Relaxed structures: Mg2OsH6

Films of Mg2OsH6 with (111) faces were cut to different thicknesses. Each has the bulk's composition, and bare surfaces. Indices refer to the conventional cell of the ordered crystal (Fm-3m). The in-plane lattice was held at the bulk's, and all atoms relaxed.

The (111) surface of Mg2OsH6 (Fm-3m), 3.8 Å film, relaxed in PBEsol (VASP):
9
Lattice="4.676 0 0 -2.338 4.0495 0 0 0 14.9572" pbc="T T F"
H 2.338 0.064 6.359
H 1.224 1.993 6.359
H 3.451 1.993 6.359
Mg 0 0 6.909
Os 2.338 1.35 7.479
Mg 0 2.7 8.048
H 1.224 0.707 8.598
H 3.451 0.707 8.598
H 2.338 2.636 8.598

The (111) surface of Mg2OsH6 (Fm-3m), 7.6 Å film, relaxed in PBEsol (VASP):
18
Lattice="4.676 0 0 -2.338 4.0495 0 0 0 18.7754" pbc="T T F"
H 2.338 0.029 6.394
H 1.194 2.01 6.394
H 3.482 2.01 6.394
Mg 0 0 6.815
Os 2.338 1.35 7.468
Mg 0 2.7 8.402
H 1.16 0.67 8.484
H 3.516 0.67 8.484
H 2.338 2.71 8.484
H 0 1.34 10.291
H -1.178 3.38 10.291
H 1.178 3.38 10.291
Mg 2.338 1.35 10.373
Os 0 2.7 11.308
Mg 0 0 11.961
H -1.144 2.039 12.381
H 1.144 2.039 12.381
H 0 4.02 12.381

The (111) surface of Mg2OsH6 (Fm-3m), 11.5 Å film, relaxed in PBEsol (VASP):
27
Lattice="4.676 0 0 -2.338 4.0495 0 0 0 22.5935" pbc="T T F"
H 2.338 0.029 6.393
H 1.194 2.01 6.393
H 3.482 2.01 6.393
Mg 0 0 6.812
Os 2.338 1.35 7.466
Mg 0 2.7 8.41
H 1.159 0.669 8.48
H 3.517 0.669 8.48
H 2.338 2.712 8.48
H 0 1.317 10.316
Mg 2.338 1.35 10.349
H -1.197 3.391 10.316
H 1.197 3.391 10.316
Os 0 2.7 11.297
Mg 0 0 12.245
H 2.338 0.033 12.277
H 1.197 2.008 12.277
H 3.479 2.008 12.277
H 1.179 0.681 14.113
H 3.497 0.681 14.113
H 2.338 2.688 14.113
Mg 0 2.7 14.184
Os 0 0 15.128
Mg 2.338 1.35 15.782
H 0 1.321 16.201
H -1.194 3.389 16.201
H 1.194 3.389 16.201

The (111) surface of Mg2OsH6 (Fm-3m), 15.3 Å film, relaxed in PBEsol (VASP):
36
Lattice="4.676 0 0 -2.338 4.0495 0 0 0 26.4117" pbc="T T F"
H 2.338 0.029 6.391
H 1.194 2.01 6.391
H 3.482 2.01 6.391
Mg 0 0 6.81
Os 2.338 1.35 7.464
Mg 0 2.7 8.407
H 1.159 0.669 8.479
H 3.517 0.669 8.479
H 2.338 2.711 8.479
H 0 1.317 10.314
Mg 2.338 1.35 10.348
H -1.197 3.391 10.314
H 1.197 3.391 10.314
Os 0 2.7 11.295
Mg 0 0 12.251
H 2.338 0.034 12.274
H 1.198 2.008 12.274
H 3.478 2.008 12.274
H 1.198 0.692 14.137
H 3.478 0.692 14.137
H 2.338 2.666 14.137
Mg 0 2.7 14.161
Os 0 0 15.117
Mg 2.338 1.35 16.064
H 0 1.382 16.097
H -1.141 3.358 16.097
H 1.141 3.358 16.097
H -1.159 2.031 17.933
H 1.159 2.031 17.933
H 0 4.038 17.933
Mg 0 0 18.005
Os 2.338 1.35 18.948
Mg 0 2.7 19.602
H 1.194 0.689 20.02
H 3.482 0.689 20.02
H 2.338 2.671 20.02
